Computed properties of FePtCdPb (P4mm)

This crystal was modelled from FeNiHgPb (P4mm; itself made from NiAl by substitution) by replacing Hg by Cd, then replacing Ni by Pt.

Structure relaxed by PBEsol in the program VASP. Also run on that structure: r2SCAN (VASP). Relaxed separately: the machine-learned potential SevenNet-l3i5.

Computing times, on virtual CPUs of a shared Intel Xeon server
Method | k-points | One run
PBEsol (VASP) | 12×12×6 | 2.9 min on 1 CPU
r2SCAN (VASP) | 12×12×6 | 7.2 min on 2 CPUs
SevenNet-l3i5 | n/a | under 1 s on 1 CPU
One run is the wall time to compute the 4-atom cell from scratch, at fixed geometry with those k-points, plus any analysis of its bands, orbitals and charges, which differs between methods.

A machine-learned potential finds that this structure, once disturbed, distorts and gains at least 158 meV per atom. The Fermi velocity is from interpolated bands, which at times puts it 10 to 20% too low. The density of states is a broadened average over interpolated bands, and can be 20% or more from the value at the Fermi level itself. Bulk FePtCdPb was computed with parallel spins. At its relaxed geometry under PBEsol, the lower of two antiparallel starts ends about 25 meV per magnetic atom higher, and no other order was tried.

data_FePtCdPb
_symmetry_space_group_name_H-M 'P4mm'
_symmetry_Int_Tables_number 99
_cell_length_a 3.336
_cell_length_b 3.336
_cell_length_c 6.407
_cell_angle_alpha 90
_cell_angle_beta 90
_cell_angle_gamma 90
loop_
_atom_site_label
_atom_site_fract_x
_atom_site_fract_y
_atom_site_fract_z
Fe1 0 0 0.5211
Pt1 0 0 0.9804
Cd1 0.5 0.5 0.7466
Pb1 0.5 0.5 0.2518

At 0 K, SevenNet-l3i5 finds almost no stiffness against one strain. In PBEsol it is unstable against its elements.

Property | PBEsol | SevenNet-l3i5 | r2SCAN
Formation energy (eV/atom) | 0.268 | 0.252 | n/a
Spin moment per atom (μB) | 0.67 | n/a | 0.71
Volume per atom (Å³) | 17.83 | 18.28 | n/a
Density of states at E_F (states/eV per atom) | 1.02 | n/a | 0.70
Mean Fermi velocity (10⁵ m/s) | 2.6 | n/a | 3.5

It has no band gap in PBEsol, and the states at the Fermi level are mainly Fe d.